Monoclinic Sr3Ir2Ga4 from first principles

The starting structure is a calculated one from the Alexandria database (agm003339429).

Method
The geometry is from PBEsol (420 eV cutoff) under symmetry constraints. Single-point runs followed with the hybrid HSE06. Values from the machine-learned potential PET-OMat-S follow a separate relaxation.

Computing times, on virtual CPUs of a shared AMD EPYC server
Method | k-points | One run
PBEsol | 8×8×4 | 79 s on 1 CPU
r2SCAN | 8×8×4 | 62 s on 1 CPU
HSE06 | 8×8×4 | 59 s on 8 CPUs
HSE12s | 8×8×4 | 62 s on 8 CPUs
PET-OMat-S | n/a | under 1 s on 1 CPU
One run is the wall time to compute the 9-atom cell from scratch, at fixed geometry with those k-points, plus any analysis of its bands, orbitals and charges, which differs between methods.

HSE06 tends to make a metal's bands too wide and its moments too large, so a GGA is often nearer to measurement. The density of states is a broadened average over interpolated bands, and can be 20% or more from the value at the Fermi level itself.

Structure
data_Sr3Ir2Ga4
_symmetry_space_group_name_H-M 'C2/m'
_symmetry_Int_Tables_number 12
_cell_length_a 11.175
_cell_length_b 4.469
_cell_length_c 8.448
_cell_angle_alpha 90
_cell_angle_beta 103.16
_cell_angle_gamma 90
loop_
_atom_site_label
_atom_site_fract_x
_atom_site_fract_y
_atom_site_fract_z
Ga1 0.1158 0 0.4086
Ga2 0.7214 0 0.081
Sr1 0 0 0
Sr2 0.39 0 0.307
Ir1 0.305 0 0.6384

Stability
At 0 K, PBEsol finds no imaginary vibration at the zone centre.

Properties
Property | Method and value
Formation energy (eV/atom) | PBEsol gives −0.463, PET-OMat-S gives −0.481
Volume per atom (Å³) | PBEsol gives 22.82, PET-OMat-S gives 24.16
Bulk modulus (GPa) | PBEsol gives 53, PET-OMat-S gives 47
Density of states at E_F (states/eV per atom) | PBEsol gives 0.61, HSE06 gives 0.48
Shear modulus (GPa) | PBEsol gives 23, PET-OMat-S gives 22
Debye temperature from elasticity (K) | PBEsol gives 207, PET-OMat-S gives 202

It has no band gap in PBEsol, and the states at the Fermi level are mainly Ga p and Ir d. It has none in HSE06 or HSE12s either.